Relaxed structures: SnO2

Shear strain was applied to SnO2 between [100] and [001]. The strain is the decrease of the right angle between them, in hundredths of a radian. Only the atoms relaxed in the strained cells.

SnO2 (P42/mnm), +1.5% shear strain between [100] and [001], relaxed in r2SCAN (VASP):
{"group": "P2_1/c", "cell": {"a": 3.208, "b": 4.766, "c": 5.705, "beta": 123.35}, "sites": [["O", "4e", 0.3076, 0.694, 0.3057], ["Sn", "2a", 0, 0, 0]]}

SnO2 (P42/mnm), +1.5% shear strain between [100] and [001], relaxed in PBEsol (Quantum ESPRESSO):
{"group": "P2_1/c", "cell": {"a": 3.221, "b": 4.775, "c": 5.72, "beta": 123.41}, "sites": [["O", "4e", 0.3082, 0.6934, 0.3062], ["Sn", "2a", 0, 0, 0]]}

SnO2 (P42/mnm), +1.5% shear strain between [100] and [001], relaxed in r2SCAN+rVV10 (VASP):
{"group": "P2_1/c", "cell": {"a": 3.198, "b": 4.747, "c": 5.684, "beta": 123.38}, "sites": [["O", "4e", 0.3076, 0.6942, 0.3056], ["Sn", "2a", 0, 0, 0]]}

SnO2 (P42/mnm), +1.5% shear strain between [100] and [001], relaxed in vdW-DF-C09 (SIESTA):
{"group": "P2_1/c", "cell": {"a": 3.276, "b": 4.811, "c": 5.78, "beta": 123.66}, "sites": [["O", "4e", 0.3091, 0.6929, 0.307], ["Sn", "2a", 0, 0, 0]]}

SnO2 (P42/mnm), +3% shear strain between [100] and [001], relaxed in r2SCAN (VASP):
{"group": "P2_1/c", "cell": {"a": 3.208, "b": 4.766, "c": 5.665, "beta": 122.75}, "sites": [["O", "4e", 0.309, 0.6936, 0.3052], ["Sn", "2a", 0, 0, 0]]}

SnO2 (P42/mnm), +3% shear strain between [100] and [001], relaxed in PBEsol (Quantum ESPRESSO):
{"group": "P2_1/c", "cell": {"a": 3.221, "b": 4.775, "c": 5.68, "beta": 122.81}, "sites": [["O", "4e", 0.3095, 0.6929, 0.3056], ["Sn", "2a", 0, 0, 0]]}

SnO2 (P42/mnm), +3% shear strain between [100] and [001], relaxed in r2SCAN+rVV10 (VASP):
{"group": "P2_1/c", "cell": {"a": 3.198, "b": 4.747, "c": 5.644, "beta": 122.78}, "sites": [["O", "4e", 0.3091, 0.6937, 0.305], ["Sn", "2a", 0, 0, 0]]}

SnO2 (P42/mnm), +3% shear strain between [100] and [001], relaxed in vdW-DF-C09 (SIESTA):
{"group": "P2_1/c", "cell": {"a": 3.276, "b": 4.811, "c": 5.739, "beta": 123.07}, "sites": [["O", "4e", 0.3093, 0.6912, 0.3052], ["Sn", "2a", 0, 0, 0]]}

SnO2 (P42/mnm), +4.5% shear strain between [100] and [001], relaxed in r2SCAN (VASP):
{"group": "P2_1/c", "cell": {"a": 3.209, "b": 4.766, "c": 5.626, "beta": 122.16}, "sites": [["O", "4e", 0.3101, 0.6929, 0.3043], ["Sn", "2a", 0, 0, 0]]}

SnO2 (P42/mnm), +4.5% shear strain between [100] and [001], relaxed in PBEsol (Quantum ESPRESSO):
{"group": "P2_1/c", "cell": {"a": 3.222, "b": 4.775, "c": 5.64, "beta": 122.22}, "sites": [["O", "4e", 0.3105, 0.692, 0.3046], ["Sn", "2a", 0, 0, 0]]}

SnO2 (P42/mnm), +4.5% shear strain between [100] and [001], relaxed in LDA (GPAW):
{"group": "P2_1/c", "cell": {"a": 3.18, "b": 4.708, "c": 5.562, "beta": 122.25}, "sites": [["O", "4e", 0.3103, 0.6924, 0.3043], ["Sn", "2a", 0, 0, 0]]}

SnO2 (P42/mnm), +4.5% shear strain between [100] and [001], relaxed in r2SCAN+rVV10 (VASP):
{"group": "P2_1/c", "cell": {"a": 3.199, "b": 4.747, "c": 5.604, "beta": 122.19}, "sites": [["O", "4e", 0.3103, 0.6929, 0.3042], ["Sn", "2a", 0, 0, 0]]}

SnO2 (P42/mnm), +4.5% shear strain between [100] and [001], relaxed in vdW-DF-C09 (SIESTA):
{"group": "P2_1/c", "cell": {"a": 3.276, "b": 4.811, "c": 5.699, "beta": 122.47}, "sites": [["O", "4e", 0.3083, 0.688, 0.302], ["Sn", "2a", 0, 0, 0]]}
